Relaxed structures: ThO2

In ThO2, every Th atom was replaced by Ti or Zr. Each began in the structure of ThO2, and the atoms and the lattice relaxed within its symmetry.

ThO2 (Pnma), relaxed in BLYP (VASP):
{"group": "Pnma", "cell": {"a": 6.258, "b": 3.837, "c": 7.27}, "sites": [["O", "4c", 0.0106, 0.25, 0.1524], ["O", "4c", 0.1366, 0.25, 0.579], ["Th", "4c", 0.2464, 0.25, 0.9047]]}

TiO2 (Pnma), relaxed in r2SCAN (our DFT code):
{"group": "Pnma", "cell": {"a": 5.183, "b": 3.158, "c": 6.253}, "sites": [["O", "4c", 0.0125, 0.25, 0.152], ["O", "4c", 0.1356, 0.25, 0.5836], ["Ti", "4c", 0.2462, 0.25, 0.8974]]}

TiO2 (Pnma), relaxed in PBEsol (our DFT code):
{"group": "Pnma", "cell": {"a": 5.211, "b": 3.105, "c": 6.175}, "sites": [["O", "4c", 0.0196, 0.25, 0.1559], ["O", "4c", 0.1387, 0.25, 0.5777], ["Ti", "4c", 0.2482, 0.75, 0.3896]]}

ZrO2 (Pnma), relaxed in BLYP (VASP):
{"group": "Pnma", "cell": {"a": 5.642, "b": 3.431, "c": 6.648}, "sites": [["O", "4c", 0.0167, 0.25, 0.1553], ["O", "4c", 0.1374, 0.25, 0.5802], ["Zr", "4c", 0.2484, 0.25, 0.8967]]}
